Relaxed structures: W

Films of W with (110) faces were cut to different thicknesses. Each has the bulk's composition, and bare surfaces. The in-plane lattice was held at the bulk's, and all atoms relaxed.

W (Pm-3n), relaxed in r2SCAN+D3(BJ):
{"group": "Pm-3n", "cell": {"a": 5.036}, "sites": [["W", "2a", 0, 0, 0], ["W", "6c", 0, 0.5, 0.25]]}

The (110) surface of W (Pm-3n), 4.4 Å film, relaxed in r2SCAN:
10
Lattice="5.053 0 0 0 7.1461 0 0 0 16.5582" pbc="T T F"
W 1.263 1.787 6.711
W 3.79 1.787 6.711
W 2.527 4.338 7.387
W 0 6.381 7.387
W 2.527 0 8.279
W 0 3.573 8.279
W 0 0.765 9.171
W 2.527 2.808 9.171
W 1.263 5.36 9.847
W 3.79 5.36 9.847

The (110) surface of W (Pm-3n), 4.4 Å film, relaxed in PBEsol:
10
Lattice="5.032 0 0 0 7.1164 0 0 0 16.5582" pbc="T T F"
W 1.258 1.779 6.72
W 3.774 1.779 6.72
W 2.516 4.33 7.388
W 0 6.344 7.388
W 2.516 0 8.279
W 0 3.558 8.279
W 0 0.772 9.17
W 2.516 2.786 9.17
W 1.258 5.337 9.838
W 3.774 5.337 9.838

The (110) surface of W (Pm-3n), 8.0 Å film, relaxed in r2SCAN:
18
Lattice="5.053 0 0 0 7.1461 0 0 0 20.1164" pbc="T T F"
W 1.263 1.787 6.719
W 3.79 1.787 6.719
W 2.527 4.533 7.444
W 0 6.186 7.444
W 0 3.622 8.209
W 2.527 7.097 8.209
W 0 0.87 9.179
W 2.527 2.703 9.179
W 1.263 5.36 10.058
W 3.79 5.36 10.058
W 2.527 0.87 10.937
W 0 2.703 10.937
W 2.527 3.622 11.908
W 0 7.097 11.908
W 0 4.533 12.672
W 2.527 6.186 12.672
W 1.263 1.787 13.397
W 3.79 1.787 13.397

The (110) surface of W (Pm-3n), 8.0 Å film, relaxed in PBEsol:
18
Lattice="5.032 0 0 0 7.1164 0 0 0 20.1164" pbc="T T F"
W 1.258 1.779 6.743
W 3.774 1.779 6.743
W 2.516 4.525 7.449
W 0 6.15 7.449
W 0 3.608 8.224
W 2.516 7.067 8.224
W 0 0.865 9.184
W 2.516 2.693 9.184
W 1.258 5.337 10.058
W 3.774 5.337 10.058
W 2.516 0.865 10.932
W 0 2.693 10.932
W 2.516 3.608 11.892
W 0 7.067 11.892
W 0 4.525 12.667
W 2.516 6.15 12.667
W 1.258 1.779 13.373
W 3.774 1.779 13.373

The (110) surface of W (Pm-3n), 11.6 Å film, relaxed in r2SCAN:
26
Lattice="5.053 0 0 0 7.1461 0 0 0 23.6746" pbc="T T F"
W 1.263 1.787 6.695
W 3.79 1.787 6.695
W 2.527 4.5 7.426
W 0 6.219 7.426
W 0 3.619 8.196
W 2.527 7.101 8.196
W 0 0.873 9.177
W 2.527 2.7 9.177
W 1.263 5.36 10.046
W 3.79 5.36 10.046
W 2.527 0.889 10.942
W 0 2.684 10.942
W 0 0 11.837
W 2.527 3.573 11.837
W 0 4.462 12.733
W 2.527 6.257 12.733
W 1.263 1.787 13.629
W 3.79 1.787 13.629
W 2.527 4.446 14.498
W 0 6.273 14.498
W 2.527 0.046 15.479
W 0 3.527 15.479
W 0 0.927 16.248
W 2.527 2.646 16.248
W 1.263 5.36 16.98
W 3.79 5.36 16.98

The (110) surface of W (Pm-3n), 11.6 Å film, relaxed in PBEsol:
26
Lattice="5.032 0 0 0 7.1164 0 0 0 23.6746" pbc="T T F"
W 1.258 1.779 6.73
W 3.774 1.779 6.73
W 2.516 4.501 7.439
W 0 6.174 7.439
W 0 3.603 8.22
W 2.516 7.072 8.22
W 0 0.866 9.188
W 2.516 2.693 9.188
W 1.258 5.337 10.055
W 3.774 5.337 10.055
W 2.516 0.89 10.941
W 0 2.669 10.941
W 0 0 11.837
W 2.516 3.558 11.837
W 0 4.448 12.733
W 2.516 6.227 12.733
W 1.258 1.779 13.619
W 3.774 1.779 13.619
W 2.516 4.424 14.487
W 0 6.251 14.487
W 2.516 0.044 15.455
W 0 3.514 15.455
W 0 0.943 16.235
W 2.516 2.615 16.235
W 1.258 5.337 16.945
W 3.774 5.337 16.945

The (110) surface of W (Pm-3n), 15.1 Å film, relaxed in r2SCAN:
34
Lattice="5.053 0 0 0 7.1461 0 0 0 27.2327" pbc="T T F"
W 1.263 1.787 6.685
W 3.79 1.787 6.685
W 2.527 4.496 7.414
W 0 6.223 7.414
W 0 3.616 8.188
W 2.527 7.103 8.188
W 0 0.868 9.164
W 2.527 2.705 9.164
W 1.263 5.36 10.034
W 3.79 5.36 10.034
W 2.527 0.888 10.931
W 0 2.685 10.931
W 2.527 3.576 11.826
W 0 7.143 11.826
W 0 4.467 12.732
W 2.527 6.253 12.732
W 1.263 1.787 13.616
W 3.79 1.787 13.616
W 2.527 4.467 14.5
W 0 6.253 14.5
W 0 3.576 15.407
W 2.527 7.143 15.407
W 0 0.888 16.302
W 2.527 2.685 16.302
W 1.263 5.36 17.199
W 3.79 5.36 17.199
W 2.527 0.868 18.069
W 0 2.705 18.069
W 2.527 3.616 19.045
W 0 7.103 19.045
W 0 4.496 19.819
W 2.527 6.223 19.819
W 1.263 1.787 20.548
W 3.79 1.787 20.548

The (110) surface of W (Pm-3n), 15.1 Å film, relaxed in PBEsol:
34
Lattice="5.032 0 0 0 7.1164 0 0 0 27.2327" pbc="T T F"
W 1.258 1.779 6.726
W 3.774 1.779 6.726
W 2.516 4.496 7.434
W 0 6.179 7.434
W 0 3.602 8.218
W 2.516 7.072 8.218
W 0 0.86 9.181
W 2.516 2.698 9.181
W 1.258 5.337 10.052
W 3.774 5.337 10.052
W 2.516 0.888 10.937
W 0 2.671 10.937
W 2.516 3.56 11.834
W 0 7.115 11.834
W 0 4.447 12.736
W 2.516 6.227 12.736
W 1.258 1.779 13.616
W 3.774 1.779 13.616
W 2.516 4.447 14.497
W 0 6.227 14.497
W 0 3.56 15.399
W 2.516 7.115 15.399
W 0 0.888 16.295
W 2.516 2.671 16.295
W 1.258 5.337 17.181
W 3.774 5.337 17.181
W 2.516 0.86 18.051
W 0 2.698 18.051
W 2.516 3.602 19.014
W 0 7.072 19.014
W 0 4.496 19.799
W 2.516 6.179 19.799
W 1.258 1.779 20.507
W 3.774 1.779 20.507

The (110) surface of W (Pm-3n), 15.1 Å film, relaxed in r2SCAN+D3(BJ):
34
Lattice="5.036 0 0 0 7.122 0 0 0 27.2327" pbc="T T F"
W 1.259 1.78 6.693
W 3.777 1.78 6.693
W 2.518 4.484 7.419
W 0 6.199 7.419
W 0 3.604 8.2
W 2.518 7.079 8.2
W 0 0.864 9.173
W 2.518 2.697 9.173
W 1.259 5.341 10.044
W 3.777 5.341 10.044
W 2.518 0.886 10.937
W 0 2.675 10.937
W 2.518 3.563 11.831
W 0 7.12 11.831
W 0 4.451 12.735
W 2.518 6.232 12.735
W 1.259 1.78 13.616
W 3.777 1.78 13.616
W 2.518 4.451 14.498
W 0 6.232 14.498
W 0 3.563 15.402
W 2.518 7.12 15.402
W 0 0.886 16.296
W 2.518 2.675 16.296
W 1.259 5.341 17.189
W 3.777 5.341 17.189
W 2.518 0.864 18.06
W 0 2.697 18.06
W 2.518 3.604 19.033
W 0 7.079 19.033
W 0 4.484 19.814
W 2.518 6.199 19.814
W 1.259 1.78 20.54
W 3.777 1.78 20.54
